Relaxed structures: K2S3

Films of K2S3 with (100) faces were cut to different thicknesses. Each has the bulk's composition, and bare surfaces. The in-plane lattice was held at the bulk's, and all atoms relaxed.

The (100) surface of K2S3 (Cmc21), 3.6 Å film, relaxed in PBEsol (VASP):
10
Lattice="7.2936 0 0 0 10.0098 0 0 0 16.3462" pbc="T T F"
S 3.612 2.921 6.516
S 7.259 7.089 6.516
K 1.654 1.114 8.173
S 4.493 2.052 8.173
K 5.659 4.833 8.173
K 2.012 5.177 8.173
S 0.846 7.958 8.173
K 5.301 8.896 8.173
S 3.612 2.921 9.831
S 7.259 7.089 9.831

The (100) surface of K2S3 (Cmc21), 7.1 Å film, relaxed in PBEsol (VASP):
20
Lattice="7.2936 0 0 0 10.0098 0 0 0 19.9211" pbc="T T F"
S 3.56 3.088 6.642
S 7.207 6.922 6.642
K 0.779 4.131 7.87
K 4.425 5.879 7.87
S 4.82 2.828 8.254
S 1.173 7.182 8.254
K 2.555 0.739 8.403
K 6.202 9.271 8.403
S 0.024 1.719 9.959
S 3.671 3.286 9.962
S 0.024 6.724 9.962
S 3.671 8.291 9.959
K 6.202 4.266 11.518
K 2.555 5.744 11.518
S 1.173 2.177 11.667
S 4.82 7.833 11.667
K 4.425 0.874 12.051
K 0.779 9.136 12.051
S 7.207 1.917 13.279
S 3.56 8.093 13.279

The (100) surface of K2S3 (Cmc21), 10.7 Å film, relaxed in PBEsol (VASP):
30
Lattice="7.2936 0 0 0 10.0098 0 0 0 23.496" pbc="T T F"
S 3.51 3.04 6.588
S 7.157 6.969 6.588
K 0.763 4.149 7.916
K 4.41 5.861 7.916
S 4.765 2.803 8.206
S 1.118 7.207 8.206
K 2.508 0.746 8.387
K 6.155 9.264 8.387
S 3.67 3.385 9.897
S 0.024 6.625 9.897
S 0.027 1.683 10.088
S 3.674 8.326 10.088
K 4.563 1.026 11.748
S 1.265 2.071 11.748
K 6.188 4.245 11.748
K 2.542 5.764 11.748
S 4.912 7.939 11.748
K 0.916 8.984 11.748
S 0.027 1.683 13.408
S 3.674 8.326 13.408
S 3.67 3.385 13.599
S 0.024 6.625 13.599
K 2.508 0.746 15.109
K 6.155 9.264 15.109
S 4.765 2.803 15.29
S 1.118 7.207 15.29
K 0.763 4.149 15.58
K 4.41 5.861 15.58
S 3.51 3.04 16.908
S 7.157 6.969 16.908

The (100) surface of K2S3 (Cmc21), 14.3 Å film, relaxed in PBEsol (VASP):
40
Lattice="7.2936 0 0 0 10.0098 0 0 0 27.0709" pbc="T T F"
S 3.499 3.05 6.594
S 7.146 6.96 6.594
K 0.737 4.144 7.896
K 4.384 5.865 7.896
S 4.753 2.817 8.213
S 1.106 7.193 8.213
K 2.493 0.758 8.393
K 6.14 9.252 8.393
S 3.65 3.398 9.902
S 0.004 6.612 9.902
S 7.28 1.701 10.037
S 3.633 8.309 10.037
S 1.23 2.054 11.696
K 6.186 4.226 11.724
K 2.539 5.784 11.724
S 4.877 7.956 11.696
K 4.536 1.035 11.781
K 0.889 8.975 11.781
S 0.052 1.604 13.367
S 3.698 8.406 13.367
S 3.698 3.401 13.704
S 0.052 6.609 13.704
K 2.539 0.779 15.347
K 0.889 3.97 15.29
K 4.536 6.04 15.29
K 6.186 9.231 15.347
S 4.877 2.951 15.375
S 1.23 7.059 15.375
S 3.633 3.304 17.034
S 7.28 6.706 17.034
S 0.004 1.607 17.169
S 3.65 8.403 17.169
K 6.14 4.247 18.678
K 2.493 5.763 18.678
S 1.106 2.188 18.858
S 4.753 7.822 18.858
K 4.384 0.86 19.175
K 0.737 9.149 19.175
S 7.146 1.955 20.477
S 3.499 8.055 20.477
